Relaxed structures: GeSiO4

In GeSiO4, every Ge atom was replaced by Zr or Sn. Each began in the structure of GeSiO4, and the atoms and the lattice relaxed within its symmetry.

GeSiO4 (Pmma), unstable to distortion according to a learned potential, relaxed in r2SCAN (VASP):
{"group": "Pmma", "cell": {"a": 5.39, "b": 5.416, "c": 7.704}, "sites": [["Ge", "2e", 0.25, 0, 0.6358], ["O", "2b", 0, 0.5, 0], ["O", "2c", 0, 0, 0.5], ["O", "4k", 0.25, 0.2571, 0.7656], ["Si", "2f", 0.25, 0.5, 0.8847]]}

ZrSiO4 (Pmma), unstable to distortion according to a learned potential, relaxed in r2SCAN (VASP):
{"group": "Pmma", "cell": {"a": 5.532, "b": 5.94, "c": 8.409}, "sites": [["O", "2b", 0, 0.5, 0], ["O", "2c", 0, 0, 0.5], ["O", "4k", 0.25, 0.2754, 0.7885], ["Si", "2f", 0.25, 0.5, 0.8972], ["Zr", "2e", 0.25, 0, 0.6594]]}

SnSiO4 (Pmma), unstable to distortion according to a learned potential, relaxed in r2SCAN (VASP):
{"group": "Pmma", "cell": {"a": 5.534, "b": 5.711, "c": 8.389}, "sites": [["O", "2b", 0, 0.5, 0], ["O", "2c", 0, 0, 0.5], ["O", "4k", 0.25, 0.2679, 0.7893], ["Si", "2f", 0.25, 0.5, 0.8976], ["Sn", "2e", 0.25, 0, 0.6536]]}

SnSiO4 (Pmma), held on the lattice of GeSiO4, relaxed in r2SCAN (VASP):
{"group": "Pmma", "cell": {"a": 5.39, "b": 5.416, "c": 7.705}, "sites": [["O", "2b", 0, 0.5, 0], ["O", "2c", 0, 0, 0.5], ["O", "4k", 0.25, 0.2637, 0.7953], ["Si", "2f", 0.25, 0.5, 0.9032], ["Sn", "2e", 0.25, 0, 0.6542]]}

SnSiO4 (Pmma), held on the lattice of GeSiO4, relaxed in PBE (VASP):
{"group": "Pmma", "cell": {"a": 5.432, "b": 5.458, "c": 7.768}, "sites": [["O", "2b", 0, 0.5, 0], ["O", "2c", 0, 0, 0.5], ["O", "4k", 0.25, 0.2627, 0.7958], ["Si", "2f", 0.25, 0.5, 0.9028], ["Sn", "2e", 0.25, 0, 0.6539]]}
